Crystal record: CdAsP2 (C2/m)

CdAsP2 was derived from CaAs3 (P-1) by replacing 66.7% of the As by P in an ordered pattern, then replacing Ca by Cd.

How was it computed?
We optimised the atoms and lattice with plane-wave PBEsol in VASP, keeping the symmetry. For comparison we relaxed it with the machine-learned potential MACE-MPA-0.

Computing times, on virtual CPUs of a shared server
Method | k-points | One run
PBEsol (VASP) | 7×7×7 | 3.5 min on 1 CPU
MACE-MPA-0 | n/a | under 1 s on 1 CPU
One run is the wall time to compute the 8-atom cell from scratch, at fixed geometry with those k-points, plus any analysis of its bands, orbitals and charges, which differs between methods.

The cell's proportions changed by 65% as it relaxed. The density of states is a broadened average over interpolated bands, and can be 20% or more from the value at the Fermi level itself. The formation energy's elemental references include orthorhombic P.

Where are the atoms?
data_CdAsP2
_symmetry_space_group_name_H-M 'C2/m'
_symmetry_Int_Tables_number 12
_cell_length_a 7.546
_cell_length_b 7.347
_cell_length_c 6.813
_cell_angle_alpha 90
_cell_angle_beta 121.39
_cell_angle_gamma 90
loop_
_atom_site_label
_atom_site_fract_x
_atom_site_fract_y
_atom_site_fract_z
Cd1 0.6671 0 0.3075
As1 0.1528 0 0.2265
P1 0.3378 0.2384 0.1877

What does the calculation predict?
Property | PBEsol | MACE-MPA-0
Formation energy (eV/atom) | 0.026 | 0.004
Volume per atom (Å³) | 20.15 | 22.06
Bulk modulus (GPa) | n/a | 35
Density of states at E_F (states/eV per atom) | 0.25 | n/a
Highest phonon at Γ (cm⁻¹) | n/a | 357

It has no band gap in PBEsol, and the states at the Fermi level are mainly P p and As p.

What is known of its stability?
At 0 K, MACE-MPA-0 finds it unstable, with imaginary vibration in a supercell of 64 atoms (down to 41i cm⁻¹). In PBEsol it is unstable against its elements.